Computed properties of Ti2V2Si3Ge (Pm)

The starting structure is that of TiSi (Pmm2), with 1/2 of the Ti replaced by V and 1/4 of the Si replaced by Ge in one ordered arrangement.

Structure relaxed by r2SCAN in the program VASP. Relaxed separately: PBE (VASP) and the machine-learned potential PET-OMat-S.

Computing times, on virtual CPUs of a shared server
Method | k-points | One run
r2SCAN (VASP) | 8×11×6 | not given
r2SCAN (GPAW) | 8×11×6 | 7.6 min on 8 CPUs
PBE (VASP) | 8×11×6 | not given
PET-OMat-S | n/a | under 1 s on 1 CPU
One run is the wall time to compute the 8-atom cell from scratch, at fixed geometry with those k-points, plus any analysis of its bands, orbitals and charges, which differs between methods.

The density of states is a broadened average over interpolated bands, and can be 20% or more from the value at the Fermi level itself. The k-mesh alone can make changes of about 3% in the density of states, so its trend here is hardly resolved.

The crystal is monoclinic (Pm). Its primitive cell in POSCAR format:
Ti2V2Si3Ge
1.0
0 -0.1197 4.9051
-3.6409 0 0
0 -6.3582 0.003
Si Ti V Ge
3 2 2 1
Direct
0.363 0 0.2927
0.5574 0 0.7969
0.841 0.5 0.7035
0.3307 0.5 0.5769
0.0703 0 0.9195
0.8324 0 0.4394
0.5612 0.5 0.0637
0.0381 0.5 0.2074

At 0 K, PET-OMat-S finds it unstable, with imaginary vibration in a supercell of 64 atoms (down to 84i cm⁻¹).

Property | Method and value
Formation energy (eV/atom) | r2SCAN gives −0.526, PBE gives −0.507, PET-OMat-S gives −0.514
Volume per atom (Å³) | r2SCAN gives 14.19, PBE gives 14.41, PET-OMat-S gives 14.38
Bulk modulus (GPa) | PET-OMat-S gives 149
Density of states at E_F (states/eV per atom) | r2SCAN gives 0.63, PBE gives 0.72

It has no band gap in r2SCAN, and the states at the Fermi level are mainly V d and Ti d.